Relaxed structures from a DFT study of Cl on N's site in BN (F-43m)

They can include metastable forms and reference structures, such as a clean host or a free molecule. Learned potentials proposed many of the starting structures, and made any amorphous part.

A periodic cell (B64ClN63, charge +1, atomic moments summing to 0.6 μB), relaxed in r2SCAN:
128
Lattice="-7.2194 0 7.2194 0 7.2194 7.2194 -7.2194 7.2194 0" pbc="T T T"
B -1.82 3.618 1.827
B -3.588 5.385 1.815
B -5.268 7.066 1.947
B -0.335 2.134 2.145
N -2.736 2.706 2.714
N -4.513 4.503 2.71
N -6.308 6.288 2.726
N -8.162 8.104 2.745
B -1.821 1.817 3.627
B -3.615 3.604 3.613
B -0.02 3.619 3.627
B -5.408 5.387 3.634
B -1.806 5.413 3.613
B -7.228 7.218 3.628
B -3.59 7.206 3.633
B -5.42 9.026 3.629
N -4.513 2.704 4.508
N -6.319 4.506 4.511
N -2.709 4.507 4.513
N -8.124 6.311 4.514
N -4.512 6.309 4.518
N -9.936 8.117 4.519
N -6.322 8.119 4.514
N -8.13 9.927 4.54
B -3.589 1.805 5.394
B -5.407 3.626 5.394
B -7.223 5.412 5.42
B -3.61 5.407 5.416
B -0.007 5.385 5.393
B -9.026 7.217 5.419
B -5.418 7.215 5.423
B -1.829 7.205 5.394
B -7.227 9.024 5.428
B -3.615 9.021 5.421
B -9.026 10.824 5.423
B -5.419 10.823 5.418
N -6.308 2.722 6.292
N -8.124 4.508 6.316
N -4.512 4.512 6.315
N -9.928 6.312 6.318
N -6.321 6.312 6.318
N -2.715 6.309 6.315
N -11.709 8.122 6.291
N -8.124 8.115 6.319
N -4.515 8.117 6.318
N -9.925 9.924 6.317
N -6.318 9.922 6.319
N -8.126 11.723 6.317
B -5.264 1.941 7.066
B -0.144 7.061 7.066
B -7.226 3.62 7.225
B -3.59 3.625 7.213
B -9.026 5.41 7.225
B -5.417 5.415 7.222
B -1.829 5.387 7.213
B -10.808 7.213 7.221
B -7.222 7.216 7.223
B -3.617 7.214 7.222
B -9.019 9.02 7.219
B -5.418 9.019 7.223
B -1.821 9.023 7.225
B -7.222 10.817 7.219
B -3.612 10.822 7.224
B -5.415 12.604 7.219
N -8.158 2.736 8.109
N -9.934 4.512 8.122
N -6.321 4.509 8.124
N -11.71 6.287 8.129
N -8.124 6.313 8.121
N -4.515 6.312 8.123
Cl -13.553 8.131 8.131
N -9.924 8.115 8.121
N -6.319 8.116 8.122
N -2.711 8.118 8.123
N -11.711 9.941 8.11
N -8.123 9.921 8.122
N -4.516 9.921 8.121
N -9.929 11.725 8.122
N -6.318 11.723 8.121
N -8.142 13.508 8.11
B -5.42 3.621 9.032
B -7.226 5.42 9.032
B -3.615 5.413 9.029
B -9.019 7.212 9.028
B -5.417 7.215 9.027
B -1.822 7.217 9.032
B -10.811 9.016 9.023
B -7.219 9.017 9.025
B -3.622 9.023 9.032
B -9.024 10.821 9.026
B -5.414 10.816 9.027
B -7.219 12.608 9.024
N -8.128 4.534 9.933
N -9.925 6.31 9.93
N -6.318 6.313 9.927
N -11.711 8.105 9.946
N -8.123 8.116 9.926
N -4.515 8.115 9.927
N -9.93 9.919 9.925
N -6.319 9.921 9.926
N -11.732 11.728 9.926
N -8.123 11.726 9.925
N -9.929 13.531 9.926
N -13.524 9.96 9.965
B -7.222 7.211 10.823
B -9.024 9.018 10.828
B -5.414 9.019 10.824
B -10.832 10.825 10.832
B -7.221 10.82 10.828
B -12.638 12.63 10.831
B -9.027 12.63 10.832
B -10.832 14.436 10.831
N -8.126 6.311 11.728
N -9.929 8.117 11.73
N -6.318 8.115 11.728
N -11.732 9.921 11.734
N -8.123 9.919 11.731
N -13.538 11.732 11.738
N -9.929 11.726 11.732
N -11.733 13.531 11.731
B -5.415 7.212 12.612
B -7.219 9.016 12.615
B -9.027 10.825 12.638
B -10.831 12.628 12.636
N -8.144 8.104 13.511
N -9.929 9.92 13.536
N -11.732 11.724 13.537
N -13.544 13.505 13.511

A periodic cell (B64ClN63, charge -1, atomic moments summing to 0.6 μB), relaxed in r2SCAN:
128
Lattice="-7.2194 0 7.2194 0 7.2194 7.2194 -7.2194 7.2194 0" pbc="T T T"
B -5.429 3.608 1.823
B -1.835 3.62 1.82
B -3.613 5.395 1.824
B -0.131 1.923 1.944
B -5.312 7.096 1.954
N -2.721 2.709 2.713
N -4.525 4.506 2.716
N -6.322 6.301 2.735
N -8.158 8.134 2.74
B -3.617 0 3.617
B -5.422 1.815 3.618
B -1.833 1.805 3.637
B -7.218 3.638 3.637
B -3.629 3.607 3.616
B -0.014 3.627 3.637
B -1.817 5.413 3.615
B -7.234 7.215 3.632
B -3.61 7.21 3.643
B -5.428 9.02 3.635
B -5.456 5.373 3.66
N -4.481 2.679 4.471
N -2.718 4.511 4.518
N -6.389 4.562 4.465
N -8.145 6.328 4.519
N -4.527 6.311 4.524
N -9.919 8.112 4.51
N -6.329 8.119 4.524
N -8.131 9.927 4.52
B -5.42 0.002 5.421
B -7.214 5.391 5.392
B -3.631 5.419 5.427
B -0.027 5.412 5.421
B -9.033 7.218 5.416
B -5.425 7.207 5.428
B -1.829 7.205 5.418
B -10.82 9.027 5.411
B -7.231 9.022 5.427
B -3.622 9.018 5.423
B -9.026 10.822 5.427
B -5.429 10.829 5.422
B -5.138 3.337 5.695
N -6.42 2.708 6.322
N -8.144 4.515 6.322
N -4.48 4.556 6.35
N -9.936 6.314 6.324
N -6.327 6.312 6.321
N -2.74 6.316 6.319
N -11.701 8.094 6.288
N -8.127 8.116 6.324
N -4.526 8.121 6.325
N -9.891 9.926 6.321
N -6.326 9.924 6.324
N -8.132 11.709 6.32
B -5.059 2.193 6.841
B -0.322 6.912 6.92
B -7.24 3.612 7.215
B -9.034 5.412 7.221
B -5.416 5.414 7.216
B -1.823 5.407 7.218
B -10.835 7.222 7.224
B -7.225 7.211 7.223
B -3.628 7.212 7.225
B -9.021 9.028 7.225
B -5.426 9.021 7.23
B -1.83 9.019 7.225
B -10.818 10.843 7.226
B -7.234 10.823 7.228
B -3.625 10.825 7.228
B -5.429 12.625 7.228
N -8.164 2.724 8.147
N -9.941 4.51 8.129
N -6.327 4.507 8.122
N -11.725 6.295 8.144
N -8.132 6.313 8.127
N -4.524 6.318 8.132
Cl -13.535 8.124 8.132
N -9.937 8.122 8.128
N -6.327 8.119 8.129
N -2.722 8.118 8.129
N -8.127 9.924 8.133
N -4.525 9.925 8.129
N -9.923 11.732 8.136
N -6.331 11.732 8.129
N -8.17 13.503 8.142
N -11.7 9.964 8.156
B -5.418 3.615 9.027
B -7.228 5.411 9.03
B -9.034 7.218 9.034
B -5.421 7.217 9.033
B -1.825 7.214 9.033
B -10.835 9.028 9.033
B -7.228 9.029 9.039
B -3.624 9.021 9.036
B -9.034 10.837 9.033
B -10.834 12.63 9.027
B -7.24 12.628 9.038
N -8.137 4.513 9.933
N -9.937 6.312 9.934
N -6.327 6.315 9.93
N -8.134 8.122 9.932
N -4.524 8.118 9.931
N -9.938 9.925 9.935
N -6.328 9.928 9.934
N -11.742 11.733 9.934
N -8.146 11.731 9.924
N -9.943 13.537 9.933
N -11.719 8.108 9.967
N -13.558 9.951 9.963
B -5.425 5.414 10.835
B -7.233 7.219 10.834
B -9.037 9.029 10.838
B -10.839 10.829 10.835
B -9.034 12.635 10.834
N -8.139 6.313 11.712
N -9.948 8.119 11.731
N -6.33 8.124 11.742
N -11.745 9.925 11.74
N -8.145 9.929 11.732
N -13.548 11.727 11.733
N -9.941 11.732 11.738
N -11.742 13.534 11.733
B -7.248 9.035 12.641
B -9.033 10.829 12.639
B -10.841 12.635 12.641
N -8.184 8.129 13.507
N -9.946 9.926 13.543
N -11.743 11.728 13.543
N -13.532 13.5 13.509

A periodic cell (B64ClN63, charge -1, atomic moments summing to 0.6 μB), relaxed in r2SCAN:
128
Lattice="-7.2194 0 7.2194 0 7.2194 7.2194 -7.2194 7.2194 0" pbc="T T T"
B -5.42 5.42 0.002
B -3.621 1.817 1.804
B -1.831 3.639 1.807
B -7.229 5.419 1.81
B -3.606 5.407 1.811
B -0.138 1.934 1.923
B -5.038 6.862 2.192
N -2.716 2.717 2.707
N -4.519 4.476 2.705
N -6.352 6.283 2.743
N -8.158 8.142 2.729
B -3.894 6.941 3.334
B -3.617 0.014 3.61
B -5.422 1.82 3.604
B -1.83 1.818 3.627
B -7.228 3.619 3.618
B -3.622 3.612 3.604
B -9.03 5.424 3.611
B -5.418 5.404 3.624
B -7.22 7.221 3.617
N -4.516 2.717 4.49
N -6.334 4.507 4.512
N -2.714 4.524 4.509
N -8.131 6.328 4.513
N -9.929 8.134 4.505
N -6.318 8.131 4.506
N -8.129 9.941 4.511
N -4.546 6.286 4.557
B -7.232 1.825 5.411
B -3.613 1.832 5.41
B -9.028 3.62 5.418
B -5.412 3.63 5.407
B -1.809 3.623 5.414
B -10.835 5.426 5.417
B -7.221 5.419 5.412
B -3.62 5.438 5.421
B -9.029 7.23 5.415
B -5.409 7.222 5.417
B -7.223 9.033 5.412
N -6.336 2.754 6.285
N -8.128 4.528 6.317
N -4.514 4.544 6.315
N -9.929 6.328 6.312
N -6.328 6.329 6.317
N -2.72 6.333 6.311
N -11.706 8.12 6.278
N -8.127 8.132 6.314
N -4.517 8.133 6.312
N -9.91 9.945 6.311
N -6.323 9.937 6.312
N -8.131 11.741 6.31
B -5.116 2.122 6.921
B -0.153 7.113 7.094
B -10.83 3.618 7.218
B -7.226 3.63 7.216
B -3.612 3.635 7.206
B -9.031 5.422 7.22
B -5.418 5.433 7.213
B -1.836 5.415 7.211
B -10.834 7.226 7.221
B -7.227 7.227 7.218
B -3.622 7.23 7.208
B -9.028 9.039 7.219
B -5.417 9.03 7.212
B -1.826 9.039 7.216
B -7.229 10.838 7.218
N -8.155 2.743 8.133
N -9.928 4.506 8.11
N -6.324 4.527 8.118
N -11.706 6.286 8.092
N -8.127 6.329 8.117
N -4.521 6.331 8.121
Cl -13.547 8.116 8.117
N -9.938 8.136 8.122
N -6.325 8.132 8.118
N -2.72 8.134 8.119
N -8.128 9.938 8.121
N -4.521 9.931 8.115
N -11.702 9.989 8.128
N -6.326 11.741 8.12
N -9.928 11.753 8.117
N -8.164 13.523 8.108
B -5.418 3.635 9.021
B -7.229 5.429 9.023
B -3.617 5.427 9.02
B -9.03 7.228 9.035
B -5.424 7.231 9.022
B -1.829 7.232 9.021
B -7.234 9.033 9.03
B -10.833 9.054 9.038
B -9.032 10.841 9.029
B -5.42 10.825 9.028
N -8.128 4.526 9.928
N -9.885 6.289 9.898
N -6.325 6.33 9.924
N -8.13 8.134 9.927
N -4.521 8.131 9.923
N -11.733 8.225 9.928
N -6.33 9.932 9.923
N -13.562 9.967 9.942
N -9.927 9.951 9.928
N -11.739 11.75 9.925
N -8.132 11.743 9.924
N -9.936 13.55 9.924
B -7.232 3.64 10.84
B -9.029 5.436 10.827
B -5.422 5.43 10.826
B -7.237 7.234 10.828
B -12.626 9.044 10.833
B -10.833 10.837 10.83
B -9.05 9.024 10.86
N -8.132 6.33 11.724
N -6.325 8.136 11.731
N -11.737 9.949 11.733
N -8.119 9.951 11.732
N -13.545 11.745 11.727
N -9.933 11.746 11.732
N -11.74 13.549 11.728
N -9.881 8.195 11.78
B -7.238 5.417 12.614
B -5.423 7.234 12.626
B -9.074 7.262 12.593
B -10.805 9.019 12.612
B -12.635 10.838 12.632
N -8.15 8.127 13.52
N -9.935 9.95 13.547
N -11.741 11.742 13.532
N -13.561 13.529 13.512
